Relaxed structures from a DFT study of interstitial Ta in YOF (R-3m)

They can include metastable forms and reference structures, such as a clean host or a free molecule. Learned potentials proposed many of the starting structures, and made any amorphous part.

A periodic cell (F44O44TaY44, charge +1), relaxed in r2SCAN:
133
Lattice="-1.8981 -1.0959 12.5995 -11.3886 2.1917 -6.2998 3.7962 -10.9587 -6.2998" pbc="T T T"
O -7.592 -8.77 -10.312
O -5.702 -7.666 -8.593
O -7.593 -4.38 -8.588
Y -7.596 -8.766 -8.03
Y -3.815 -8.736 -8.033
Y -5.7 -5.485 -8.049
F -1.906 -9.841 -6.974
F -7.597 -6.577 -6.982
F -3.802 -6.564 -6.981
F -9.507 -3.279 -6.993
F -7.617 -8.776 -5.605
F 0.005 -8.778 -5.619
F -3.798 -8.748 -5.608
F -9.505 -5.476 -5.621
F -5.704 -5.495 -5.623
F -1.89 -5.5 -5.626
F -7.615 -2.187 -5.623
F -9.474 1.087 -5.607
Y -5.826 -3.361 -4.679
Y -5.697 -9.858 -4.576
Y -1.897 -9.85 -4.554
Y 1.904 -9.856 -4.551
Y -7.611 -6.601 -4.566
Y -3.798 -6.56 -4.553
Y 0.018 -6.606 -4.567
Y -9.521 -3.282 -4.563
Y -7.577 -0.004 -4.549
O -5.699 -7.669 -4.015
O -1.896 -7.669 -4.011
O 1.906 -7.675 -4.007
O -7.646 -4.41 -4.004
O -3.798 -4.304 -3.977
O -9.488 -1.097 -4.008
O -5.626 -1.135 -3.976
Ta -3.796 -2.191 -3.15
O -5.689 -9.87 -2.3
O -1.893 -9.872 -2.291
O 1.9 -9.862 -2.289
O -7.583 -6.57 -2.291
O -3.796 -6.634 -2.299
O -0.004 -6.576 -2.29
O -9.488 -3.282 -2.286
O -5.625 -3.245 -2.323
O -1.966 -3.248 -2.324
O -3.795 -0.078 -2.323
O -11.394 0.001 -2.29
O -7.644 0.034 -2.294
Y -0.016 -4.379 -1.751
Y -5.704 -7.698 -1.739
Y -1.883 -7.696 -1.734
Y 1.897 -7.665 -1.731
Y -9.472 -7.644 -1.734
Y -7.575 -4.369 -1.749
Y -9.518 -1.094 -1.734
Y -3.796 -4.534 -1.622
Y -5.823 -1.016 -1.622
Y -1.768 -1.021 -1.623
F -3.796 -2.19 -0.793
F -7.578 -8.77 -0.679
F -3.795 -8.78 -0.681
F -0.003 -8.772 -0.687
F -9.466 -5.47 -0.694
F -5.705 -5.492 -0.679
F -1.888 -5.489 -0.679
F -7.608 -2.191 -0.677
F 0.022 -2.195 -0.677
F -9.504 1.108 -0.675
F 0.011 -10.945 0.678
F -9.486 -7.669 0.682
F -5.692 -7.664 0.687
F -1.9 -7.657 0.681
F -7.582 -4.375 0.683
F -3.8 -4.371 0.707
F -0.012 -4.38 0.681
F -9.488 -1.095 0.684
F -5.683 -1.101 0.706
F -1.904 -1.102 0.703
Y -7.591 -8.772 1.731
Y -3.812 -8.741 1.734
Y 0.01 -8.74 1.739
Y -9.487 -5.48 1.73
Y -5.708 -5.479 1.749
Y -11.361 -2.193 1.733
Y -7.595 -2.194 1.748
Y -3.795 -2.191 1.749
Y 0.012 -2.195 1.746
Y -1.895 -5.479 1.752
O -5.691 -9.861 2.29
O 1.889 -9.867 2.291
O -1.898 -9.803 2.299
O -7.595 -6.575 2.289
O -3.801 -6.565 2.29
O -0.006 -6.567 2.3
O -9.485 -3.288 2.289
O -5.695 -3.285 2.301
O -1.896 -3.287 2.29
O -11.391 -0.005 2.285
O -7.59 0.002 2.281
O -3.792 0 2.288
O -3.799 -8.768 4.011
O 0.005 -8.769 4.015
O -5.699 -5.479 4.011
O -1.901 -5.481 4.018
O -11.392 -2.19 4.008
O -7.594 -2.191 4.009
O -3.796 -2.193 3.998
Y -7.595 0.001 4.548
Y -1.897 -9.877 4.552
Y -3.798 -6.587 4.554
Y 0.003 -6.579 4.575
Y -9.503 -3.284 4.553
Y -5.696 -3.288 4.55
Y -1.896 -3.284 4.551
Y -11.358 -0.004 4.563
Y -3.783 0.001 4.551
F 0.009 -10.942 5.622
F -1.897 -7.689 5.607
F -7.587 -4.376 5.595
F -3.808 -4.378 5.593
F -0.003 -4.384 5.615
F -9.479 -1.099 5.618
F -5.691 -1.108 5.593
F -1.909 -1.103 5.616
F 0.013 -6.586 6.975
F -1.883 -3.287 6.976
F -7.603 0.011 6.979
F -5.696 -3.288 7.092
Y -3.668 -4.462 7.921
Y -5.695 -0.944 7.922
Y -1.915 -1.109 8.048
O -1.847 -5.513 8.593
O -3.866 -2.233 8.621
O -1.845 -1.069 10.303

A periodic cell (F44O44TaY44, charge +5), relaxed in r2SCAN:
133
Lattice="-1.8981 -1.0959 12.5995 -11.3886 2.1917 -6.2998 3.7962 -10.9587 -6.2998" pbc="T T T"
O -7.574 -8.754 -10.287
O -5.695 -7.661 -8.615
O -7.623 -4.377 -8.613
Y -3.834 -8.709 -8.065
Y -5.725 -5.502 -8.092
Y -7.576 -8.748 -8.034
F -1.882 -9.821 -6.981
F -3.802 -6.585 -7.005
F -9.477 -3.247 -6.965
F -7.556 -6.548 -6.949
F -7.589 -8.753 -5.6
F 0.003 -8.765 -5.603
F -3.776 -8.743 -5.617
F -5.617 -5.475 -5.602
F -1.986 -5.489 -5.584
F -9.454 -5.444 -5.566
F -7.564 -2.088 -5.614
F -9.518 1.086 -5.637
Y -5.856 -3.356 -4.938
Y -5.68 -9.863 -4.606
Y -3.797 -6.661 -4.59
Y -7.587 -6.575 -4.561
Y -7.711 0.073 -4.624
Y -1.874 -9.836 -4.521
Y 1.915 -9.817 -4.505
Y 0.009 -6.602 -4.546
Y -9.528 -3.275 -4.541
O -3.84 -3.93 -4.055
O -5.687 -7.664 -4.016
O -1.904 -7.656 -3.987
O 1.881 -7.652 -3.987
O -7.522 -4.319 -3.96
O -5.309 -1.321 -4.007
O -9.493 -1.087 -3.995
Ta -3.802 -2.205 -3.004
O -7.589 0.009 -2.36
O -5.71 -9.852 -2.329
O -1.883 -9.832 -2.299
O 1.926 -9.829 -2.27
O 0.008 -6.563 -2.264
O -7.604 -6.549 -2.295
O -3.795 -6.543 -2.315
O -9.499 -3.287 -2.273
O -11.384 0.006 -2.277
O -2.182 -3.145 -2.249
O -5.336 -3.074 -2.082
O -3.809 -0.429 -2.08
Y 0.045 -10.935 -1.762
Y -5.728 -7.708 -1.747
Y -1.862 -7.708 -1.715
Y 1.917 -7.656 -1.703
Y -9.49 -7.632 -1.742
Y -7.659 -4.403 -1.696
Y 0.051 -4.416 -1.71
Y -9.547 -1.093 -1.726
Y -1.67 -0.984 -1.367
Y -5.951 -0.934 -1.413
Y -3.78 -4.644 -1.332
F -7.63 -8.783 -0.738
F -3.804 -8.776 -0.698
F -9.494 -5.474 -0.706
F -5.746 -5.453 -0.692
F 0.001 -2.251 -0.672
F -7.609 -2.215 -0.697
F -9.457 1.1 -0.704
F 0.013 -8.782 -0.644
F -1.845 -5.473 -0.649
F -3.6 -2.324 -0.419
F -5.71 -7.657 0.648
F 0.049 -11.021 0.703
F -9.53 -7.673 0.652
F -1.898 -7.703 0.717
F -7.623 -4.376 0.677
F 0.006 -4.395 0.713
F -9.484 -1.097 0.667
F -3.799 -4.518 0.837
F -5.706 -1.068 0.758
F -1.812 -1.027 0.812
Y -7.629 -8.753 1.702
Y -3.826 -8.755 1.72
Y -9.521 -5.477 1.728
Y -11.376 -2.183 1.715
Y 0.017 -8.743 1.751
Y -5.742 -5.511 1.766
Y -1.872 -5.511 1.809
Y -7.623 -2.205 1.756
Y -3.787 -2.186 1.815
Y 0.005 -2.194 1.793
O -5.705 -3.29 2.236
O -1.9 -9.954 2.329
O 1.912 -9.856 2.291
O -5.726 -9.85 2.257
O -7.635 -6.583 2.269
O -3.812 -6.626 2.305
O 0.019 -6.589 2.318
O -9.523 -3.277 2.274
O -1.889 -3.296 2.306
O -11.385 0.012 2.261
O -7.593 0.017 2.266
O -3.776 0.013 2.308
O -3.794 -8.798 3.986
O -0.026 -8.767 4.019
O -5.718 -5.493 3.993
O -1.892 -5.502 4.022
O -11.424 -2.189 3.98
O -7.617 -2.183 3.99
O -3.794 -2.189 4.046
Y -3.819 -6.608 4.522
Y -9.528 -3.274 4.505
Y -5.708 -3.292 4.463
Y -1.888 -3.277 4.543
Y -11.351 -0.003 4.523
Y -7.616 0.023 4.494
Y -1.907 -9.796 4.597
Y -0.017 -6.572 4.597
F -7.679 -4.418 5.484
F -3.75 -4.439 5.527
F -5.703 -0.99 5.485
F -0.043 -10.94 5.596
F -1.949 -7.687 5.627
F -0.037 -4.362 5.632
F -9.523 -1.069 5.571
F -1.872 -1.079 5.608
F -5.733 -3.253 6.688
F -0.046 -6.566 6.991
F -1.957 -3.208 7.01
F -7.658 -0.077 6.986
Y -3.646 -4.479 7.73
Y -5.702 -0.928 7.667
Y -1.813 -1.04 7.987
O -1.95 -5.458 8.617
O -4.21 -2.393 8.567
O -1.934 -1.12 10.25

A periodic cell (F44O44TaY44, charge +2, atomic moments summing to 0.9 μB), relaxed in r2SCAN:
133
Lattice="-1.8981 -1.0959 12.5995 -11.3886 2.1917 -6.2998 3.7962 -10.9587 -6.2998" pbc="T T T"
O -7.593 -8.772 -10.314
O -5.702 -7.665 -8.6
O -7.591 -4.379 -8.586
Y -5.701 -5.488 -8.057
Y -7.594 -8.763 -8.03
Y -3.821 -8.727 -8.036
F -1.901 -9.847 -6.985
F -7.59 -6.576 -6.976
F -3.803 -6.562 -6.981
F -9.503 -3.275 -6.986
F -7.616 -8.779 -5.604
F 0.007 -8.78 -5.619
F -3.79 -8.748 -5.611
F -9.503 -5.476 -5.611
F -5.698 -5.489 -5.613
F -1.895 -5.496 -5.615
F -7.609 -2.184 -5.618
F -9.477 1.083 -5.613
Y -5.871 -3.382 -4.708
Y -5.69 -9.862 -4.582
Y -7.613 -6.614 -4.57
Y -3.795 -6.577 -4.558
Y 0.024 -6.616 -4.564
Y -9.534 -3.283 -4.561
Y -7.593 0.005 -4.561
Y -1.894 -9.851 -4.548
Y 1.905 -9.854 -4.543
O -5.695 -7.671 -4.017
O -1.893 -7.669 -4.007
O 1.906 -7.677 -4
O -7.642 -4.411 -4.003
O -3.797 -4.265 -3.982
O -5.61 -1.16 -3.964
O -9.486 -1.097 -4.005
Ta -3.796 -2.192 -3.15
O -5.685 -9.87 -2.305
O -1.89 -9.873 -2.288
O 1.904 -9.861 -2.284
O -7.583 -6.566 -2.295
O -3.793 -6.625 -2.308
O 0.001 -6.576 -2.285
O -9.49 -3.284 -2.285
O -5.61 -3.221 -2.339
O -1.982 -3.223 -2.337
O -3.795 -0.118 -2.318
O -11.393 0.002 -2.29
O -7.639 0.034 -2.299
Y -5.703 -7.699 -1.739
Y -1.88 -7.699 -1.728
Y 1.902 -7.667 -1.721
Y -9.47 -7.632 -1.73
Y -7.591 -4.377 -1.739
Y 0 -4.389 -1.739
Y -9.528 -1.095 -1.731
Y -3.797 -4.538 -1.615
Y -5.864 -0.999 -1.596
Y -1.721 -1.001 -1.592
F -3.797 -2.192 -0.817
F -7.58 -8.771 -0.688
F -3.795 -8.78 -0.683
F -0.001 -8.777 -0.68
F -9.467 -5.467 -0.694
F -5.705 -5.479 -0.69
F -1.887 -5.478 -0.686
F -7.601 -2.195 -0.682
F 0.017 -2.2 -0.681
F -9.499 1.107 -0.68
F 0.012 -10.958 0.689
F -9.493 -7.671 0.677
F -5.693 -7.66 0.679
F -1.9 -7.657 0.683
F -7.583 -4.374 0.679
F -3.8 -4.366 0.702
F -0.01 -4.38 0.683
F -9.482 -1.098 0.681
F -5.681 -1.104 0.699
F -1.905 -1.106 0.696
Y -7.596 -8.771 1.721
Y -3.815 -8.739 1.728
Y 0.009 -8.739 1.739
Y -9.489 -5.483 1.73
Y -5.712 -5.481 1.745
Y -11.351 -2.192 1.73
Y -1.897 -5.48 1.753
Y -7.597 -2.197 1.753
Y -3.794 -2.192 1.757
Y 0.014 -2.195 1.751
O -5.695 -9.862 2.285
O 1.888 -9.871 2.295
O -1.901 -9.813 2.308
O -7.598 -6.577 2.284
O -3.804 -6.565 2.287
O -0.009 -6.567 2.305
O -9.486 -3.29 2.29
O -5.695 -3.285 2.299
O -1.895 -3.286 2.29
O -11.389 -0.004 2.285
O -7.585 0 2.28
O -3.79 0 2.291
O -3.801 -8.769 4.007
O 0.001 -8.767 4.017
O -5.7 -5.479 4.008
O -1.906 -5.479 4.02
O -11.394 -2.191 4.005
O -7.595 -2.193 4.009
O -3.795 -2.194 4.001
Y -3.801 -6.588 4.548
Y -9.505 -3.285 4.549
Y -5.696 -3.288 4.542
Y -1.893 -3.282 4.547
Y -7.593 0.001 4.546
Y -1.899 -9.861 4.558
Y -0.004 -6.576 4.582
Y -11.345 -0.004 4.561
Y -3.779 0.001 4.555
F 0.004 -10.949 5.612
F -1.904 -7.69 5.611
F -7.585 -4.373 5.603
F -3.81 -4.376 5.601
F -0.008 -4.381 5.618
F -9.48 -1.1 5.616
F -5.691 -1.113 5.597
F -1.907 -1.105 5.62
F 0.008 -6.586 6.98
F -1.89 -3.284 6.981
F -7.604 0 6.986
F -5.693 -3.286 7.115
Y -3.626 -4.48 7.896
Y -5.694 -0.941 7.914
Y -1.899 -1.103 8.038
O -1.852 -5.514 8.598
O -3.88 -2.258 8.638
O -1.848 -1.068 10.302

A periodic cell (F44O44TaY44, charge +4, atomic moments summing to 0.8 μB), relaxed in r2SCAN:
133
Lattice="-1.8981 -1.0959 12.5995 -11.3886 2.1917 -6.2998 3.7962 -10.9587 -6.2998" pbc="T T T"
O -7.596 -8.759 -10.321
O -5.705 -7.661 -8.619
O -7.612 -4.377 -8.609
Y -3.827 -8.72 -8.071
Y -5.715 -5.491 -8.079
Y -7.585 -8.752 -8.049
F -1.918 -9.828 -6.981
F -7.561 -6.552 -6.96
F -3.8 -6.592 -7.009
F -9.476 -3.24 -6.966
F -7.6 -8.769 -5.62
F -0.001 -8.772 -5.623
F -3.789 -8.749 -5.615
F -9.479 -5.45 -5.603
F -5.616 -5.487 -5.595
F -1.992 -5.48 -5.581
F -7.543 -2.1 -5.576
F -9.498 1.095 -5.632
Y -5.836 -3.384 -4.811
Y -3.799 -6.666 -4.596
Y -7.594 -6.583 -4.576
Y 0.005 -6.593 -4.557
Y -9.528 -3.271 -4.56
Y -7.697 0.064 -4.618
Y -1.879 -9.851 -4.541
Y 1.906 -9.821 -4.528
O -5.701 -7.683 -4.026
O -1.895 -7.67 -3.999
O 1.883 -7.653 -4.003
O -7.583 -4.358 -4.004
O -5.308 -1.316 -3.969
O -9.512 -1.082 -4.016
O -3.837 -4.047 -3.923
Ta -3.809 -2.189 -2.9
O -7.595 0.004 -2.373
O -5.696 -9.875 -2.327
O -1.881 -9.864 -2.302
O 1.918 -9.835 -2.282
O -3.799 -6.637 -2.325
O 0.007 -6.561 -2.273
O -7.584 -6.543 -2.303
O -9.489 -3.276 -2.288
O -11.393 0.009 -2.294
O -5.514 -3.216 -2.194
O -2.118 -3.167 -2.182
O -3.769 -0.188 -2.198
Y -5.734 -7.734 -1.75
Y -1.853 -7.729 -1.723
Y 1.912 -7.654 -1.718
Y -9.471 -7.596 -1.746
Y -7.608 -4.369 -1.728
Y 0.009 -4.393 -1.725
Y -9.54 -1.092 -1.738
Y -3.82 -4.701 -1.471
Y -5.9 -0.965 -1.491
Y -1.647 -0.915 -1.483
F -7.613 -8.777 -0.726
F -3.797 -8.811 -0.684
F 0.007 -8.793 -0.663
F -9.484 -5.455 -0.708
F -5.73 -5.514 -0.674
F -1.886 -5.511 -0.686
F -7.621 -2.179 -0.686
F -3.8 -2.191 -0.684
F 0.025 -2.187 -0.693
F -9.463 1.098 -0.711
F 0.05 -11.011 0.705
F -9.498 -7.65 0.663
F -5.707 -7.672 0.659
F -1.898 -7.681 0.696
F -7.602 -4.37 0.666
F -3.796 -4.414 0.733
F -0.024 -4.377 0.674
F -9.496 -1.098 0.671
F -5.704 -1.08 0.731
F -1.886 -1.072 0.723
Y -7.621 -8.746 1.704
Y -3.826 -8.741 1.716
Y 0.018 -8.725 1.739
Y -9.51 -5.472 1.723
Y -11.385 -2.188 1.719
Y -9.477 1.081 1.693
Y -5.731 -5.49 1.759
Y -1.884 -5.492 1.773
Y -7.616 -2.205 1.752
Y -3.797 -2.19 1.777
Y -0.01 -2.189 1.762
O -1.897 -9.875 2.293
O -5.723 -9.847 2.261
O 1.911 -9.845 2.28
O -7.616 -6.569 2.277
O -3.811 -6.584 2.284
O 0.011 -6.567 2.301
O -9.515 -3.278 2.282
O -5.699 -3.288 2.257
O -1.903 -3.286 2.291
O -11.387 0.005 2.263
O -7.589 0.003 2.272
O -3.776 0.005 2.292
O -3.793 -8.786 3.982
O -0.017 -8.758 4.01
O -5.709 -5.484 4.005
O -1.891 -5.493 4
O -11.421 -2.193 3.984
O -7.604 -2.197 4.002
O -3.802 -2.194 4.012
Y -3.806 -6.595 4.531
Y -9.519 -3.282 4.525
Y -5.702 -3.294 4.508
Y -1.895 -3.283 4.54
Y -11.34 -0.011 4.527
Y -7.598 0 4.514
Y -3.759 0.007 4.534
Y -1.905 -9.834 4.571
Y -0.01 -6.566 4.583
F 0.018 -10.906 5.62
F -1.941 -7.677 5.623
F -7.664 -4.414 5.557
F -3.733 -4.432 5.558
F -0.038 -4.36 5.623
F -9.511 -1.084 5.581
F -1.887 -1.087 5.598
F -5.694 -1.033 5.559
F -5.661 -3.324 6.787
F -0.035 -6.562 6.987
F -1.961 -3.215 7.017
F -7.641 -0.09 7.022
Y -3.706 -4.447 7.818
Y -5.674 -0.918 7.795
Y -1.826 -1.047 7.988
O -1.951 -5.46 8.609
O -4.118 -2.336 8.668
O -1.868 -1.067 10.246

A periodic cell (F44O44TaY44, charge +3, atomic moments summing to 1.7 μB), relaxed in r2SCAN:
133
Lattice="-1.8981 -1.0959 12.5995 -11.3886 2.1917 -6.2998 3.7962 -10.9587 -6.2998" pbc="T T T"
O -7.592 -8.761 -10.31
Ta -1.897 -9.862 -9.44
O -5.732 -7.641 -8.616
O -7.601 -4.377 -8.612
Y -5.721 -5.43 -8.051
Y -7.636 -8.765 -8.035
Y -3.981 -8.651 -7.882
F -1.894 -9.861 -7.146
F -7.59 -6.565 -6.99
F -3.79 -6.558 -6.998
F -9.475 -3.284 -6.97
F -7.578 -8.774 -5.628
F -3.772 -8.775 -5.613
F -0.01 -8.777 -5.615
F -9.509 -5.491 -5.608
F -5.679 -5.463 -5.619
F -1.889 -5.491 -5.626
F -7.573 -2.199 -5.603
F -9.495 1.119 -5.606
Y -7.773 -0.102 -4.728
Y -5.697 -9.872 -4.55
Y 1.906 -9.864 -4.552
Y -7.581 -6.582 -4.596
Y -9.505 -3.324 -4.573
Y -5.69 -3.32 -4.574
Y -1.894 -9.861 -4.532
Y -3.782 -6.567 -4.55
Y 0.011 -6.563 -4.545
O -5.68 -7.673 -4.029
O -1.884 -7.671 -4.009
O 1.896 -7.676 -4.023
O -7.589 -4.391 -4.025
O -3.789 -4.386 -4.005
O -9.53 -1.111 -4.001
O -5.694 -0.939 -3.964
O -5.695 -9.865 -2.293
O -1.899 -9.866 -2.294
O 1.895 -9.859 -2.295
O -7.583 -6.588 -2.318
O -3.782 -6.588 -2.291
O 0.014 -6.569 -2.287
O -9.482 -3.279 -2.3
O -5.69 -3.34 -2.311
O -1.889 -3.29 -2.282
O -11.389 0.006 -2.285
O -7.465 0.077 -2.335
O -3.919 0.071 -2.336
Y -9.442 -7.681 -1.752
Y -5.696 -7.672 -1.769
Y -1.868 -7.668 -1.754
Y 1.901 -7.666 -1.739
Y -7.612 -4.428 -1.748
Y -3.762 -4.427 -1.728
Y 0.015 -4.38 -1.721
Y -9.504 -1.095 -1.738
Y -1.879 -1.111 -1.737
Y -5.692 -1.315 -1.58
F -7.584 -8.767 -0.69
F -3.791 -8.773 -0.7
F -0.003 -8.774 -0.681
F -9.485 -5.49 -0.705
F -5.693 -5.497 -0.69
F -1.892 -5.495 -0.674
F -7.603 -2.188 -0.704
F -3.784 -2.189 -0.695
F -0.003 -2.171 -0.683
F -9.489 1.092 -0.699
F -0.003 -10.945 0.694
F -9.483 -7.687 0.674
F -5.71 -7.68 0.688
F -1.879 -7.68 0.698
F -7.597 -4.368 0.665
F -3.795 -4.367 0.681
F -0.003 -4.371 0.691
F -9.481 -1.085 0.669
F -5.697 -1.075 0.69
F -1.91 -1.092 0.676
Y -3.796 -8.554 1.572
Y 0.023 -8.761 1.724
Y -7.617 -8.745 1.722
Y -9.504 -5.478 1.71
Y -5.725 -5.435 1.717
Y -1.876 -5.435 1.736
Y -11.389 -2.195 1.728
Y -7.619 -2.191 1.749
Y -0.044 -2.179 1.739
Y -3.791 -2.19 1.76
O -5.554 -9.94 2.33
O -2.037 -9.945 2.331
O 1.903 -9.866 2.273
O -7.601 -6.569 2.271
O -0.003 -6.579 2.287
O -3.797 -6.525 2.295
O -9.501 -3.289 2.279
O -5.706 -3.271 2.281
O -1.902 -3.274 2.306
O -11.382 -0.002 2.287
O -7.591 0.003 2.295
O -3.794 0.003 2.291
O -3.795 -8.909 3.961
O 0.043 -8.747 3.983
O -5.697 -5.477 3.993
O -1.9 -5.473 4.013
O -11.388 -2.186 4.009
O -7.604 -2.191 4.007
O -3.803 -2.192 4.018
Y -9.5 -3.298 4.536
Y -5.703 -3.296 4.54
Y -11.398 0.002 4.543
Y -7.597 -0.003 4.541
Y -3.789 0.008 4.545
Y -3.797 -6.548 4.56
Y 0.019 -6.533 4.561
Y -1.904 -3.282 4.584
Y -1.708 -9.755 4.719
F 0.012 -10.97 5.599
F -1.904 -7.663 5.596
F -7.599 -4.377 5.612
F -3.812 -4.399 5.612
F 0.023 -4.371 5.596
F -9.493 -1.092 5.603
F -5.701 -1.095 5.601
F -1.911 -1.086 5.619
F -0.009 -6.574 6.961
F -5.71 -3.304 6.991
F -1.895 -3.296 6.979
F -7.591 -0.004 7.094
Y -5.514 -1.207 7.873
Y -3.768 -4.43 8.038
Y -1.853 -1.096 8.024
O -1.889 -5.485 8.599
O -3.757 -2.22 8.598
O -1.9 -1.099 10.297

A periodic cell (F44O44TaY44, charge +1), relaxed in r2SCAN:
133
Lattice="-1.8981 -1.0959 12.5995 -11.3886 2.1917 -6.2998 3.7962 -10.9587 -6.2998" pbc="T T T"
O -7.601 -8.77 -10.314
O -5.682 -7.667 -8.596
O -7.59 -4.377 -8.589
Y -5.678 -5.467 -8.053
Y -3.805 -8.795 -8.045
Y -7.572 -8.738 -8.039
F -1.895 -9.875 -6.987
F -7.568 -6.566 -6.996
F -3.805 -6.589 -6.983
F -9.492 -3.288 -6.988
F -7.586 -8.765 -5.622
F -3.793 -8.761 -5.62
F 0.001 -8.751 -5.624
F -9.476 -5.49 -5.628
F -5.683 -5.472 -5.622
F -1.899 -5.466 -5.596
F -7.587 -2.19 -5.622
F -9.512 1.087 -5.613
Y -5.691 -9.868 -4.576
Y -1.913 -9.834 -4.571
Y 1.91 -9.833 -4.565
Y -7.588 -6.576 -4.574
Y -3.81 -6.576 -4.556
Y 0.006 -6.575 -4.552
Y -9.46 -3.288 -4.571
Y -5.696 -3.291 -4.557
Y -7.593 0.004 -4.582
O -5.697 -7.672 -4.017
O -1.902 -7.659 -4.015
O 1.894 -7.662 -4.003
O -7.585 -4.384 -4.016
O -3.796 -4.381 -4.004
O -9.489 -1.1 -4.021
O -5.689 -1.094 -4.025
O -5.702 -9.858 -2.299
O -1.899 -9.864 -2.295
O 1.905 -9.862 -2.289
O -7.592 -6.571 -2.293
O -3.8 -6.574 -2.294
O -0.001 -6.576 -2.285
O -9.492 -3.284 -2.297
O -5.695 -3.287 -2.296
O -1.895 -3.288 -2.305
O -11.331 0.031 -2.303
O -7.585 -0.007 -2.307
O -3.789 -0.009 -2.295
Y -5.698 -7.677 -1.755
Y -1.898 -7.683 -1.751
Y -7.605 -4.378 -1.752
Y -3.796 -4.383 -1.754
Y 0.006 -4.379 -1.752
Y -5.696 -1.094 -1.759
Y -1.881 -1.093 -1.753
Y -9.49 -7.664 -1.734
Y 1.903 -7.674 -1.727
Y -9.458 -1.099 -1.743
F -7.595 -8.767 -0.686
F -3.8 -8.755 -0.686
F 0.003 -8.783 -0.696
F -9.504 -5.469 -0.695
F -5.691 -5.472 -0.712
F -1.906 -5.474 -0.713
F -7.58 -2.194 -0.687
F -3.791 -2.201 -0.713
F -0.008 -2.197 -0.688
F -9.476 1.094 -0.685
F 0.007 -10.968 0.676
F -9.503 -7.667 0.675
F -5.703 -7.686 0.672
F -1.887 -7.692 0.67
F -7.614 -4.378 0.672
F 0.018 -4.382 0.672
F -9.474 -1.103 0.686
F -5.705 -1.083 0.673
F -1.886 -1.08 0.674
F -3.797 -4.384 0.78
Y -5.824 -5.553 1.617
Y -1.766 -5.558 1.617
Y -3.796 -2.037 1.617
Y -7.61 -8.795 1.729
Y -3.796 -8.753 1.741
Y 0.021 -8.797 1.731
Y -9.521 -5.474 1.734
Y -11.373 -2.194 1.742
Y -7.577 -2.194 1.744
Y -0.014 -2.203 1.743
O -5.698 -9.861 2.278
O -1.893 -9.86 2.285
O 1.909 -9.866 2.29
O -7.646 -6.603 2.292
O 0.055 -6.609 2.291
O -3.796 -6.496 2.317
O -9.486 -3.289 2.287
O -5.626 -3.325 2.317
O -1.967 -3.329 2.317
O -11.386 -0.002 2.284
O -7.589 0.004 2.284
O -3.795 0.064 2.294
Ta -3.798 -4.383 3.144
O -3.794 -8.828 3.995
O 0 -8.767 4.007
O -5.625 -5.438 3.973
O -1.966 -5.437 3.971
O -3.792 -2.269 3.972
O -11.392 -2.189 4.006
O -7.644 -2.156 4
Y -0.013 -6.569 4.546
Y -3.793 -0.012 4.548
Y -1.88 -9.889 4.561
Y -9.517 -3.285 4.56
Y -11.39 0.002 4.565
Y -7.61 0.033 4.559
Y -3.794 -6.727 4.673
Y -5.821 -3.208 4.672
Y -1.763 -3.21 4.675
F -3.793 -4.381 5.505
F 0 -10.963 5.609
F -1.886 -7.682 5.616
F -7.606 -4.383 5.618
F 0.025 -4.385 5.619
F -9.501 -1.084 5.618
F -5.701 -1.074 5.62
F -1.886 -1.076 5.617
F -0.01 -6.571 6.977
F -5.682 -3.292 7.003
F -1.901 -3.291 7.002
F -7.592 0.017 6.985
Y -3.792 -4.381 8.046
Y -5.69 -1.082 8.041
Y -1.891 -1.087 8.045
O -1.894 -5.477 8.587
O -3.79 -2.19 8.585
O -1.891 -1.093 10.308

A periodic cell (F22O22TaY22, charge +5), relaxed in HSE06:
67
Lattice="7.5924 -6.5752 0 -7.5924 -2.1917 6.2998 -1.8981 -7.6711 -6.2998" pbc="T T T"
F 0.021 -8.657 -5.632
Y 1.752 -9.915 -4.976
Y 3.753 -13.134 -4.51
Y -1.892 -9.874 -4.516
O 3.746 -10.478 -4.072
O 0.1 -10.873 -3.976
O -1.899 -7.626 -3.999
Ta 3.778 -8.78 -3.01
O 0.028 -6.536 -2.362
O -0.011 -13.095 -2.322
O -5.724 -9.854 -2.263
O -1.876 -9.859 -2.31
O -3.811 -6.468 -2.322
O 5.391 -9.701 -2.235
O 2.27 -9.643 -2.069
O 3.777 -7.029 -2.064
Y -3.801 -10.959 -1.845
Y 0.004 -10.939 -1.767
Y -5.775 -7.67 -1.786
Y -1.901 -7.677 -1.814
Y -0.019 -4.342 -1.743
Y 1.653 -7.51 -1.397
Y 3.8 -11.185 -1.282
Y 5.89 -7.564 -1.328
F -3.808 -8.617 -0.855
F -1.83 -12.074 -0.807
F -0.022 -8.771 -0.717
F -7.689 -8.72 -0.727
F -1.832 -5.484 -0.663
F 1.914 -5.429 -0.681
F 1.83 -12.043 -0.632
F 0.014 -2.225 -0.649
F 3.991 -8.913 -0.379
F -3.837 -10.916 0.353
F -2.001 -14.237 0.708
F -0.059 -10.872 0.701
F -5.793 -7.729 0.705
F -1.861 -7.723 0.676
F 0.052 -4.379 0.727
F 3.85 -4.383 0.688
F 1.851 -7.66 0.778
F 5.776 -7.565 0.85
F -3.815 -4.572 0.89
Y -3.816 -8.621 1.334
Y -1.787 -12.104 1.393
Y -7.702 -8.715 1.693
Y 0.005 -8.758 1.768
Y 3.786 -8.761 1.816
Y -5.737 -5.491 1.817
Y -1.847 -5.491 1.791
Y 1.897 -5.447 1.78
O -1.886 -3.288 2.247
O -5.299 -10.099 2.285
O -2.333 -10.06 2.26
O 1.864 -9.868 2.297
O -3.823 -6.726 2.344
O 0.016 -6.597 2.302
O 3.789 -6.554 2.304
O -7.701 -6.535 2.307
O -0.073 -8.807 3.969
O -5.744 -5.515 3.996
O -1.921 -5.496 3.988
Y -3.797 -6.595 4.52
Y -0.004 -6.558 4.504
Y -5.701 -3.272 4.506
F -3.89 -4.462 5.444
F -1.94 -7.645 5.601
